Relaxed structures: TiMn2O6

One point defect at a time was put into TiMn2O6: O vacancy; Mn vacancy; O interstitial. The perfect cell has 27 atoms. Its lattice was held, and the atoms relaxed.

A neutral O vacancy in TiMn2O6 (P-31m), 27-atom cell, spin-polarized, not the ground state, relaxed in r2SCAN:
26
Lattice="-4.782 0 -4.2999 2.391 4.1413 -4.2999 2.391 -4.1413 -4.2999" pbc="T T T"
Ti -0.182 0 -10.578
O 0.891 -1.291 -9.763
O 0.891 1.291 -9.763
O 3.159 0 -9.662
O -1.599 -2.778 -9.56
O -1.691 0 -9.576
O -1.599 2.778 -9.56
Mn -2.409 -1.417 -8.544
Mn -2.409 1.417 -8.544
O -0.801 -1.407 -7.57
O 1.636 0 -7.596
O -0.801 1.407 -7.57
Ti -0.015 0 -6.442
O 0.833 -1.415 -5.315
O -1.606 0 -5.33
O 0.833 1.415 -5.315
Mn -2.349 -1.423 -4.355
Mn -2.349 1.423 -4.355
Mn 0.008 -2.779 -4.327
Mn 0.008 2.779 -4.327
O 1.56 -2.742 -3.26
O -0.799 -1.417 -3.288
O -0.799 1.417 -3.288
O 1.56 2.742 -3.26
O 1.626 0 -3.243
Ti -0.007 0 -2.178

A neutral O vacancy in TiMn2O6 (P-31m), 27-atom cell, spin-polarized, not the ground state, relaxed in PBEsol:
26
Lattice="-4.7683 0 -4.2838 2.3842 4.1295 -4.2838 2.3842 -4.1295 -4.2838" pbc="T T T"
Ti -0.189 0 -10.555
O 0.882 -1.295 -9.713
O 0.882 1.295 -9.713
O 3.147 0 -9.622
O -1.59 -2.773 -9.527
O -1.688 0 -9.54
O -1.59 2.773 -9.527
Mn -2.399 -1.411 -8.51
Mn -2.399 1.411 -8.51
O 1.629 0 -7.562
O -0.794 -1.413 -7.541
O -0.794 1.413 -7.541
Ti -0.001 0 -6.421
O 0.832 -1.41 -5.294
O -1.608 0 -5.312
O 0.832 1.41 -5.294
Mn -2.337 -1.425 -4.352
Mn -2.337 1.425 -4.352
Mn 0.008 -2.769 -4.308
Mn 0.008 2.769 -4.308
O -0.804 -1.41 -3.28
O -0.804 1.41 -3.28
O 1.555 -2.733 -3.243
O 1.624 0 -3.23
O 1.555 2.733 -3.243
Ti -0.013 0 -2.169

A neutral Mn vacancy in TiMn2O6 (P-31m), 27-atom cell, spin-polarized, not the ground state, relaxed in r2SCAN:
{"group": "R32", "cell": {"a": 8.283, "c": 12.9}, "sites": [["Mn", "6c", 0, 0, 0.1689], ["Mn", "9e", 0, 0.3173, 0.5], ["O", "18f", 0.0972, 0.5427, 0.0827], ["O", "18f", 0.1034, 0.2208, 0.7549], ["O", "18f", 0.1061, 0.2212, 0.0882], ["Ti", "9d", 0, 0.6668, 0]]}

A neutral Mn vacancy in TiMn2O6 (P-31m), 27-atom cell, spin-polarized, not the ground state, relaxed in PBEsol:
{"group": "R32", "cell": {"a": 8.259, "c": 12.851}, "sites": [["Mn", "6c", 0, 0, 0.1687], ["Mn", "9e", 0, 0.3128, 0.5], ["O", "18f", 0.0945, 0.5388, 0.084], ["O", "18f", 0.1053, 0.2203, 0.7559], ["O", "18f", 0.1055, 0.2216, 0.0872], ["Ti", "9d", 0, 0.6675, 0]]}

A neutral O interstitial in TiMn2O6 (P-31m), 27-atom cell, spin-polarized, not the ground state, relaxed in r2SCAN:
28
Lattice="-4.782 0 -4.2999 2.391 4.1413 -4.2999 2.391 -4.1413 -4.2999" pbc="T T T"
Ti -0.02 -0.025 -10.785
O 0.801 -1.446 -9.693
O -1.603 2.718 -9.657
O -1.639 -2.742 -9.633
O -1.665 -0.033 -9.633
O 3.143 0.019 -9.633
O 0.81 1.396 -9.633
Mn -0.031 2.733 -8.625
Mn -2.37 -1.37 -8.516
Mn 2.32 1.338 -8.516
O -0.83 -1.445 -7.664
O 1.615 -0.033 -7.664
O -0.836 1.389 -7.612
Ti -0.026 -0.013 -6.485
O 0.921 -1.653 -6.22
O -1.683 -0.06 -5.401
O 0.843 1.398 -5.401
O 0.657 -1.196 -4.927
Mn -2.406 1.329 -4.39
Mn 0.001 2.719 -4.39
Mn 2.38 1.363 -4.325
O -0.753 1.245 -3.515
O -3.178 -0.011 -3.315
O 1.548 2.717 -3.315
O 1.558 -2.757 -3.237
O -0.909 -1.463 -3.213
O 1.67 0.026 -3.213
Ti -0.034 0 -2.142

A neutral O interstitial in TiMn2O6 (P-31m), 27-atom cell, spin-polarized, not the ground state, relaxed in PBEsol:
28
Lattice="-4.7683 0 -4.2838 2.3842 4.1295 -4.2838 2.3842 -4.1295 -4.2838" pbc="T T T"
Ti -0.02 -0.025 -10.742
O 0.798 -1.44 -9.657
O -1.632 -2.734 -9.595
O -1.657 -0.031 -9.597
O 3.133 0.017 -9.595
O 0.804 1.39 -9.597
O -1.599 2.71 -9.622
Mn -0.031 2.725 -8.592
Mn -2.364 -1.366 -8.486
Mn 2.314 1.335 -8.486
O -0.825 -1.439 -7.633
O 1.608 -0.034 -7.633
O -0.835 1.387 -7.578
Ti -0.025 -0.015 -6.467
O 0.925 -1.661 -6.196
O -1.679 -0.062 -5.384
O 0.842 1.394 -5.384
O 0.651 -1.186 -4.908
Mn -2.398 1.324 -4.375
Mn 0.002 2.71 -4.375
Mn 2.373 1.36 -4.308
O -0.751 1.242 -3.504
O -3.169 -0.01 -3.303
O 1.543 2.71 -3.303
O 1.55 -2.744 -3.228
O -0.908 -1.456 -3.198
O 1.664 0.029 -3.198
Ti -0.032 -0.004 -2.134
